Relaxed structures: RuCoPbO6

Hydrostatic pressure was applied to RuCoPbO6. The atoms and the lattice relaxed at each pressure.

RuCoPbO6 (P312), spin-polarized, relaxed in HSEsol (doubtful):
{"group": "P312", "cell": {"a": 4.928, "c": 4.556}, "sites": [["Co", "1d", "1/3", "2/3", 0.5], ["O", "6l", 0.0058, 0.3624, 0.2724], ["Pb", "1a", 0, 0, 0], ["Ru", "1f", "2/3", "1/3", 0.5]]}

RuCoPbO6 (P312), spin-polarized, relaxed in HSE06 (doubtful):
{"group": "P312", "cell": {"a": 4.967, "c": 4.598}, "sites": [["Co", "1d", "1/3", "2/3", 0.5], ["O", "6l", 0.0048, 0.3617, 0.2731], ["Pb", "1a", 0, 0, 0], ["Ru", "1f", "2/3", "1/3", 0.5]]}

RuCoPbO6 (P312), at 2 GPa, spin-polarized, relaxed in r2SCAN:
{"group": "P312", "cell": {"a": 5.021, "c": 4.774}, "sites": [["Co", "1d", "1/3", "2/3", 0.5], ["O", "6l", 0.0079, 0.3832, 0.2824], ["Pb", "1a", 0, 0, 0], ["Ru", "1f", "2/3", "1/3", 0.5]]}

RuCoPbO6 (P312), at 2 GPa, spin-polarized, relaxed in PBEsol:
{"group": "P312", "cell": {"a": 5.031, "c": 4.834}, "sites": [["Co", "1d", "1/3", "2/3", 0.5], ["O", "6l", 0.0082, 0.3879, 0.2877], ["Pb", "1a", 0, 0, 0], ["Ru", "1f", "2/3", "1/3", 0.5]]}

RuCoPbO6 (P312), at 2 GPa, spin-polarized, relaxed in HSEsol (doubtful):
{"group": "P312", "cell": {"a": 4.916, "c": 4.537}, "sites": [["Co", "1d", "1/3", "2/3", 0.5], ["O", "6l", 0.0061, 0.3623, 0.2717], ["Pb", "1a", 0, 0, 0], ["Ru", "1f", "2/3", "1/3", 0.5]]}

RuCoPbO6 (P312), at 2 GPa, spin-polarized, relaxed in HSE06 (doubtful):
{"group": "P312", "cell": {"a": 4.955, "c": 4.575}, "sites": [["Co", "1d", "1/3", "2/3", 0.5], ["O", "6l", 0.0051, 0.3618, 0.2722], ["Pb", "1a", 0, 0, 0], ["Ru", "1f", "2/3", "1/3", 0.5]]}

RuCoPbO6 (P312), at 4 GPa, spin-polarized, relaxed in r2SCAN:
{"group": "P312", "cell": {"a": 4.973, "c": 4.607}, "sites": [["Co", "1d", "1/3", "2/3", 0.5], ["O", "6l", 0.0093, 0.3702, 0.2723], ["Pb", "1a", 0, 0, 0], ["Ru", "1f", "2/3", "1/3", 0.5]]}

RuCoPbO6 (P312), at 4 GPa, spin-polarized, relaxed in PBEsol (doubtful):
{"group": "P312", "cell": {"a": 5.019, "c": 4.746}, "sites": [["Co", "1d", "1/3", "2/3", 0.5], ["O", "6l", 0.0085, 0.3869, 0.2839], ["Pb", "1a", 0, 0, 0], ["Ru", "1f", "2/3", "1/3", 0.5]]}

RuCoPbO6 (P312), at 4 GPa, spin-polarized, relaxed in HSEsol:
{"group": "P312", "cell": {"a": 4.905, "c": 4.514}, "sites": [["Co", "1d", "1/3", "2/3", 0.5], ["O", "6l", 0.0062, 0.3628, 0.2707], ["Pb", "1a", 0, 0, 0], ["Ru", "1f", "2/3", "1/3", 0.5]]}

RuCoPbO6 (P312), at 4 GPa, spin-polarized, relaxed in HSE06:
{"group": "P312", "cell": {"a": 4.942, "c": 4.553}, "sites": [["Co", "1d", "1/3", "2/3", 0.5], ["O", "6l", 0.0053, 0.362, 0.2713], ["Pb", "1a", 0, 0, 0], ["Ru", "1f", "2/3", "1/3", 0.5]]}

RuCoPbO6 (P312), at 6 GPa, spin-polarized, relaxed in r2SCAN:
{"group": "P312", "cell": {"a": 4.96, "c": 4.577}, "sites": [["Co", "1d", "1/3", "2/3", 0.5], ["O", "6l", 0.0094, 0.3698, 0.271], ["Pb", "1a", 0, 0, 0], ["Ru", "1f", "2/3", "1/3", 0.5]]}

RuCoPbO6 (P312), at 6 GPa, spin-polarized, relaxed in PBEsol (doubtful):
{"group": "P312", "cell": {"a": 5.008, "c": 4.672}, "sites": [["Co", "1d", "1/3", "2/3", 0.5], ["O", "6l", 0.0088, 0.386, 0.2806], ["Pb", "1a", 0, 0, 0], ["Ru", "1f", "2/3", "1/3", 0.5]]}

RuCoPbO6 (P312), at 6 GPa, spin-polarized, relaxed in HSEsol:
{"group": "P312", "cell": {"a": 4.895, "c": 4.494}, "sites": [["Co", "1d", "1/3", "2/3", 0.5], ["O", "6l", 0.0065, 0.363, 0.2699], ["Pb", "1a", 0, 0, 0], ["Ru", "1f", "2/3", "1/3", 0.5]]}

RuCoPbO6 (P312), at 6 GPa, spin-polarized, relaxed in HSE06:
{"group": "P312", "cell": {"a": 4.932, "c": 4.532}, "sites": [["Co", "1d", "1/3", "2/3", 0.5], ["O", "6l", 0.0056, 0.3623, 0.2704], ["Pb", "1a", 0, 0, 0], ["Ru", "1f", "2/3", "1/3", 0.5]]}

RuCoPbO6 (P312), at 8 GPa, spin-polarized, relaxed in r2SCAN:
{"group": "P312", "cell": {"a": 4.948, "c": 4.55}, "sites": [["Co", "1d", "1/3", "2/3", 0.5], ["O", "6l", 0.0095, 0.3696, 0.2698], ["Pb", "1a", 0, 0, 0], ["Ru", "1f", "2/3", "1/3", 0.5]]}

RuCoPbO6 (P312), at 8 GPa, spin-polarized, relaxed in PBEsol (doubtful):
{"group": "P312", "cell": {"a": 4.997, "c": 4.606}, "sites": [["Co", "1d", "1/3", "2/3", 0.5], ["O", "6l", 0.009, 0.3851, 0.2776], ["Pb", "1a", 0, 0, 0], ["Ru", "1f", "2/3", "1/3", 0.5]]}

RuCoPbO6 (P312), at 8 GPa, spin-polarized, relaxed in HSEsol:
{"group": "P312", "cell": {"a": 4.886, "c": 4.475}, "sites": [["Co", "1d", "1/3", "2/3", 0.5], ["O", "6l", 0.0067, 0.3632, 0.2691], ["Pb", "1a", 0, 0, 0], ["Ru", "1f", "2/3", "1/3", 0.5]]}

RuCoPbO6 (P312), at 8 GPa, spin-polarized, relaxed in HSE06:
{"group": "P312", "cell": {"a": 4.921, "c": 4.512}, "sites": [["Co", "1d", "1/3", "2/3", 0.5], ["O", "6l", 0.0058, 0.3625, 0.2697], ["Pb", "1a", 0, 0, 0], ["Ru", "1f", "2/3", "1/3", 0.5]]}
